Relaxed structures: ScAgV2O7

In ScAgV2O7, every Ag atom was replaced by Na, Cu or Au. Each began in the structure of ScAgV2O7, and the atoms and the lattice relaxed within its symmetry.

ScAgV2O7 (C2), relaxed in r2SCAN-L (VASP):
{"group": "C2", "cell": {"a": 7.32, "b": 8.565, "c": 4.968, "beta": 103.46}, "sites": [["Ag", "2a", 0, 0.0035, 0], ["O", "2b", 0, 0.1944, 0.5], ["O", "4c", 0.1248, 0.7872, 0.284], ["O", "4c", 0.1609, 0.442, 0.2525], ["O", "4c", 0.2226, 0.6361, 0.8019], ["Sc", "2a", 0, 0.6098, 0], ["V", "4c", 0.2086, 0.2681, 0.4148]]}

ScNaV2O7 (C2), relaxed in PBEsol (VASP):
{"group": "C2", "cell": {"a": 7.247, "b": 8.686, "c": 4.871, "beta": 103.21}, "sites": [["Na", "2a", 0, 0.9942, 0], ["O", "2b", 0, 0.1982, 0.5], ["O", "4c", 0.1214, 0.7852, 0.2825], ["O", "4c", 0.1661, 0.4421, 0.2502], ["O", "4c", 0.228, 0.6395, 0.8075], ["Sc", "2a", 0, 0.6079, 0], ["V", "4c", 0.2102, 0.2703, 0.4142]]}

ScNaV2O7 (C2), relaxed in r2SCAN (VASP):
{"group": "C2", "cell": {"a": 7.247, "b": 8.693, "c": 4.887, "beta": 103.18}, "sites": [["Na", "2a", 0, 0.9936, 0], ["O", "2b", 0, 0.1988, 0.5], ["O", "4c", 0.1212, 0.7862, 0.2826], ["O", "4c", 0.1675, 0.442, 0.2499], ["O", "4c", 0.2291, 0.6383, 0.8058], ["Sc", "2a", 0, 0.6081, 0], ["V", "4c", 0.2107, 0.2704, 0.4145]]}

ScNaV2O7 (C2), relaxed in r2SCAN-L (VASP):
{"group": "C2", "cell": {"a": 7.26, "b": 8.658, "c": 4.888, "beta": 103.12}, "sites": [["Na", "2a", 0, 0.9966, 0], ["O", "2b", 0, 0.1954, 0.5], ["O", "4c", 0.1213, 0.7873, 0.2806], ["O", "4c", 0.166, 0.4423, 0.2505], ["O", "4c", 0.2275, 0.6375, 0.805], ["Sc", "2a", 0, 0.6084, 0], ["V", "4c", 0.2107, 0.2699, 0.4159]]}

ScCuV2O7 (C2), unstable to distortion according to a learned potential, relaxed in PBEsol (VASP) (doubtful: it relaxed to a cell whose proportions differ from the given one's by over 8%):
{"group": "C2", "cell": {"a": 6.408, "b": 8.531, "c": 5.111, "beta": 103.81}, "sites": [["Cu", "2a", 0, 0.9706, 0], ["O", "2b", 0, 0.249, 0.5], ["O", "4c", 0.0746, 0.7869, 0.2829], ["O", "4c", 0.2022, 0.448, 0.2327], ["O", "4c", 0.2311, 0.1157, 0.1832], ["Sc", "2a", 0, 0.605, 0], ["V", "4c", 0.2404, 0.2743, 0.3976]]}

ScCuV2O7 (C2), unstable to distortion according to a learned potential, relaxed in r2SCAN (VASP):
{"group": "C2", "cell": {"a": 6.717, "b": 8.457, "c": 5.085, "beta": 105.26}, "sites": [["Cu", "2a", 0, 0.9786, 0], ["O", "2b", 0, 0.2269, 0.5], ["O", "4c", 0.0888, 0.7921, 0.2836], ["O", "4c", 0.189, 0.4473, 0.2446], ["O", "4c", 0.2414, 0.1197, 0.1805], ["Sc", "2a", 0, 0.6083, 0], ["V", "4c", 0.2269, 0.2712, 0.4047]]}

ScCuV2O7 (C2), unstable to distortion according to a learned potential, relaxed in r2SCAN-L (VASP):
{"group": "C2", "cell": {"a": 6.786, "b": 8.432, "c": 5.086, "beta": 105.52}, "sites": [["Cu", "2a", 0, 0.981, 0], ["O", "2b", 0, 0.2183, 0.5], ["O", "4c", 0.0913, 0.7938, 0.2836], ["O", "4c", 0.1819, 0.4479, 0.2493], ["O", "4c", 0.2435, 0.121, 0.1766], ["Sc", "2a", 0, 0.6102, 0], ["V", "4c", 0.2237, 0.2698, 0.4057]]}

ScAuV2O7 (C2), relaxed in PBEsol (VASP) (doubtful: two programs disagree under PBEsol):
{"group": "C2", "cell": {"a": 7.227, "b": 8.276, "c": 5.192, "beta": 105.88}, "sites": [["Au", "2a", 0, 0.0764, 0], ["O", "2b", 0, 0.2174, 0.5], ["O", "4c", 0.115, 0.7775, 0.2943], ["O", "4c", 0.1796, 0.4381, 0.2487], ["O", "4c", 0.2201, 0.6102, 0.7946], ["Sc", "2a", 0, 0.6065, 0], ["V", "4c", 0.2138, 0.2613, 0.4105]]}

ScAuV2O7 (C2), relaxed in r2SCAN (VASP) (doubtful: two programs disagree under PBEsol):
{"group": "C2", "cell": {"a": 7.246, "b": 8.311, "c": 5.192, "beta": 105.42}, "sites": [["Au", "2a", 0, 0.0737, 0], ["O", "2b", 0, 0.2164, 0.5], ["O", "4c", 0.117, 0.7784, 0.2932], ["O", "4c", 0.18, 0.4376, 0.2481], ["O", "4c", 0.2194, 0.6111, 0.7905], ["Sc", "2a", 0, 0.606, 0], ["V", "4c", 0.2143, 0.2621, 0.4121]]}

ScAuV2O7 (C2), relaxed in r2SCAN-L (VASP):
{"group": "C2", "cell": {"a": 7.264, "b": 8.304, "c": 5.189, "beta": 105.32}, "sites": [["Au", "2a", 0, 0.0706, 0], ["O", "2b", 0, 0.2144, 0.5], ["O", "4c", 0.1173, 0.7797, 0.2913], ["O", "4c", 0.1787, 0.4383, 0.2477], ["O", "4c", 0.2171, 0.6114, 0.7892], ["Sc", "2a", 0, 0.6065, 0], ["V", "4c", 0.2145, 0.2621, 0.4128]]}

ScNaV2O7 (C2), held on the lattice of ScAgV2O7, relaxed in HSE06 (VASP):
{"group": "C2", "cell": {"a": 7.325, "b": 8.652, "c": 4.945, "beta": 103.59}, "sites": [["Na", "2a", 0, 0.9942, 0], ["O", "2b", 0, 0.1972, 0.5], ["O", "4c", 0.1265, 0.7845, 0.2864], ["O", "4c", 0.1608, 0.4402, 0.254], ["O", "4c", 0.2281, 0.6426, 0.8051], ["Sc", "2a", 0, 0.6097, 0], ["V", "4c", 0.2077, 0.2694, 0.4146]]}

ScNaV2O7 (C2), held on the lattice of ScAgV2O7, relaxed in PBEsol (VASP):
{"group": "C2", "cell": {"a": 7.264, "b": 8.491, "c": 4.978, "beta": 104.1}, "sites": [["Na", "2a", 0, 0.9968, 0], ["O", "2b", 0, 0.1946, 0.5], ["O", "4c", 0.1218, 0.7873, 0.2827], ["O", "4c", 0.1644, 0.443, 0.2537], ["O", "4c", 0.2254, 0.6382, 0.8033], ["Sc", "2a", 0, 0.6097, 0], ["V", "4c", 0.21, 0.2682, 0.4165]]}

ScNaV2O7 (C2), held on the lattice of ScAgV2O7, relaxed in r2SCAN (VASP):
{"group": "C2", "cell": {"a": 7.302, "b": 8.567, "c": 4.967, "beta": 103.52}, "sites": [["Na", "2a", 0, 0.9971, 0], ["O", "2b", 0, 0.195, 0.5], ["O", "4c", 0.1235, 0.7873, 0.2827], ["O", "4c", 0.1641, 0.4421, 0.2533], ["O", "4c", 0.2265, 0.6383, 0.8023], ["Sc", "2a", 0, 0.6095, 0], ["V", "4c", 0.2099, 0.2688, 0.4171]]}

ScNaV2O7 (C2), held on the lattice of ScAgV2O7, relaxed in r2SCAN-L (VASP):
{"group": "C2", "cell": {"a": 7.319, "b": 8.565, "c": 4.968, "beta": 103.46}, "sites": [["Na", "2a", 0, 0.9985, 0], ["O", "2b", 0, 0.1932, 0.5], ["O", "4c", 0.1233, 0.7876, 0.2812], ["O", "4c", 0.163, 0.4423, 0.2534], ["O", "4c", 0.2256, 0.6381, 0.8025], ["Sc", "2a", 0, 0.6096, 0], ["V", "4c", 0.2099, 0.2686, 0.4179]]}
